Relaxed structures: TaPd12Sn3

In TaPd12Sn3, one Sn atom in 6 (site 2 of 2) was replaced by Al, Ga or Sb. All runs used one cell of 32 atoms, in which the atoms and the lattice relaxed.

TaPd12Sn3 (P4/mmm), relaxed in r2SCAN:
{"group": "P4/mmm", "cell": {"a": 3.98, "c": 15.972}, "sites": [["Pd", "1c", 0.5, 0.5, 0], ["Pd", "1d", 0.5, 0.5, 0.5], ["Pd", "2h", 0.5, 0.5, 0.2453], ["Pd", "4i", 0, 0.5, 0.1178], ["Pd", "4i", 0, 0.5, 0.3738], ["Sn", "1b", 0, 0, 0.5], ["Sn", "2g", 0, 0, 0.2517], ["Ta", "1a", 0, 0, 0]]}

TaPd12Sn3 (P4/mmm), relaxed in PBEsol:
{"group": "P4/mmm", "cell": {"a": 3.955, "c": 15.857}, "sites": [["Pd", "1c", 0.5, 0.5, 0], ["Pd", "1d", 0.5, 0.5, 0.5], ["Pd", "2h", 0.5, 0.5, 0.2456], ["Pd", "4i", 0, 0.5, 0.1183], ["Pd", "4i", 0, 0.5, 0.3739], ["Sn", "1b", 0, 0, 0.5], ["Sn", "2g", 0, 0, 0.2516], ["Ta", "1a", 0, 0, 0]]}

Al substituting for Sn (site 2 of 2) in TaPd12Sn3 (P4/mmm), 1 in 6, relaxed in r2SCAN:
{"group": "I4mm", "cell": {"a": 5.608, "c": 31.796}, "sites": [["Al", "2a", 0, 0, 0.1264], ["Pd", "4b", 0, 0.5, 0.001], ["Pd", "4b", 0, 0.5, 0.123], ["Pd", "4b", 0, 0.5, 0.2492], ["Pd", "4b", 0, 0.5, 0.3774], ["Pd", "8c", 0.2463, 0.2463, 0.1851], ["Pd", "8c", 0.2472, 0.2472, 0.0606], ["Pd", "8c", 0.2495, 0.2495, 0.8126], ["Pd", "8c", 0.2497, 0.2497, 0.4416], ["Sn", "2a", 0, 0, 0.2489], ["Sn", "2a", 0, 0, 0.3739], ["Sn", "2a", 0, 0, 0.6254], ["Sn", "2a", 0, 0, 0.7478], ["Sn", "2a", 0, 0, 0.8743], ["Ta", "2a", 0, 0, 0.0013], ["Ta", "2a", 0, 0, 0.5016]]}

Al substituting for Sn (site 2 of 2) in TaPd12Sn3 (P4/mmm), 1 in 6, relaxed in PBEsol:
{"group": "I4mm", "cell": {"a": 5.573, "c": 31.583}, "sites": [["Al", "2a", 0, 0, 0.1262], ["Pd", "4b", 0, 0.5, 0.0009], ["Pd", "4b", 0, 0.5, 0.1231], ["Pd", "4b", 0, 0.5, 0.2493], ["Pd", "4b", 0, 0.5, 0.3772], ["Pd", "8c", 0.2464, 0.2464, 0.1852], ["Pd", "8c", 0.2473, 0.2473, 0.0607], ["Pd", "8c", 0.2494, 0.2494, 0.8126], ["Pd", "8c", 0.2497, 0.2497, 0.4413], ["Sn", "2a", 0, 0, 0.249], ["Sn", "2a", 0, 0, 0.374], ["Sn", "2a", 0, 0, 0.6254], ["Sn", "2a", 0, 0, 0.7478], ["Sn", "2a", 0, 0, 0.8745], ["Ta", "2a", 0, 0, 0.0012], ["Ta", "2a", 0, 0, 0.5015]]}

Ga substituting for Sn (site 2 of 2) in TaPd12Sn3 (P4/mmm), 1 in 6, relaxed in r2SCAN:
{"group": "I4mm", "cell": {"a": 5.611, "c": 31.816}, "sites": [["Ga", "2a", 0, 0, 0.1265], ["Pd", "4b", 0, 0.5, 0.0008], ["Pd", "4b", 0, 0.5, 0.1229], ["Pd", "4b", 0, 0.5, 0.2493], ["Pd", "4b", 0, 0.5, 0.3773], ["Pd", "8c", 0.247, 0.247, 0.1855], ["Pd", "8c", 0.2478, 0.2478, 0.0602], ["Pd", "8c", 0.2493, 0.2493, 0.8127], ["Pd", "8c", 0.2495, 0.2495, 0.4415], ["Sn", "2a", 0, 0, 0.2491], ["Sn", "2a", 0, 0, 0.3738], ["Sn", "2a", 0, 0, 0.6255], ["Sn", "2a", 0, 0, 0.7477], ["Sn", "2a", 0, 0, 0.8744], ["Ta", "2a", 0, 0, 0.0008], ["Ta", "2a", 0, 0, 0.5018]]}

Ga substituting for Sn (site 2 of 2) in TaPd12Sn3 (P4/mmm), 1 in 6, relaxed in PBEsol:
{"group": "I4mm", "cell": {"a": 5.574, "c": 31.597}, "sites": [["Ga", "2a", 0, 0, 0.1263], ["Pd", "4b", 0, 0.5, 0.0008], ["Pd", "4b", 0, 0.5, 0.123], ["Pd", "4b", 0, 0.5, 0.2494], ["Pd", "4b", 0, 0.5, 0.3772], ["Pd", "8c", 0.2471, 0.2471, 0.1855], ["Pd", "8c", 0.2478, 0.2478, 0.0604], ["Pd", "8c", 0.2494, 0.2494, 0.8127], ["Pd", "8c", 0.2496, 0.2496, 0.4412], ["Sn", "2a", 0, 0, 0.2491], ["Sn", "2a", 0, 0, 0.374], ["Sn", "2a", 0, 0, 0.6255], ["Sn", "2a", 0, 0, 0.7478], ["Sn", "2a", 0, 0, 0.8745], ["Ta", "2a", 0, 0, 0.0008], ["Ta", "2a", 0, 0, 0.5017]]}

Sb substituting for Sn (site 2 of 2) in TaPd12Sn3 (P4/mmm), 1 in 6, relaxed in r2SCAN:
{"group": "I4mm", "cell": {"a": 5.631, "c": 31.995}, "sites": [["Pd", "4b", 0, 0.5, 0.1225], ["Pd", "4b", 0, 0.5, 0.2501], ["Pd", "4b", 0, 0.5, 0.3774], ["Pd", "4b", 0, 0.5, 0.4998], ["Pd", "8c", 0.2495, 0.2495, 0.6871], ["Pd", "8c", 0.2497, 0.2497, 0.8132], ["Pd", "8c", 0.2497, 0.2497, 0.5586], ["Pd", "8c", 0.25, 0.25, 0.441], ["Sb", "2a", 0, 0, 0.1268], ["Sn", "2a", 0, 0, 0.2504], ["Sn", "2a", 0, 0, 0.374], ["Sn", "2a", 0, 0, 0.6259], ["Sn", "2a", 0, 0, 0.7502], ["Sn", "2a", 0, 0, 0.8742], ["Ta", "2a", 0, 0, 0.5], ["Ta", "2a", 0, 0, 0.9995]]}

Sb substituting for Sn (site 2 of 2) in TaPd12Sn3 (P4/mmm), 1 in 6, relaxed in PBEsol:
{"group": "I4mm", "cell": {"a": 5.594, "c": 31.755}, "sites": [["Pd", "4b", 0, 0.5, 0.1226], ["Pd", "4b", 0, 0.5, 0.2501], ["Pd", "4b", 0, 0.5, 0.3772], ["Pd", "4b", 0, 0.5, 0.4999], ["Pd", "8c", 0.2496, 0.2496, 0.687], ["Pd", "8c", 0.2497, 0.2497, 0.8132], ["Pd", "8c", 0.2499, 0.2499, 0.5589], ["Pd", "8c", 0.25, 0.25, 0.4408], ["Sb", "2a", 0, 0, 0.1266], ["Sn", "2a", 0, 0, 0.2504], ["Sn", "2a", 0, 0, 0.3741], ["Sn", "2a", 0, 0, 0.6258], ["Sn", "2a", 0, 0, 0.7503], ["Sn", "2a", 0, 0, 0.8742], ["Ta", "2a", 0, 0, 0.5], ["Ta", "2a", 0, 0, 0.9995]]}
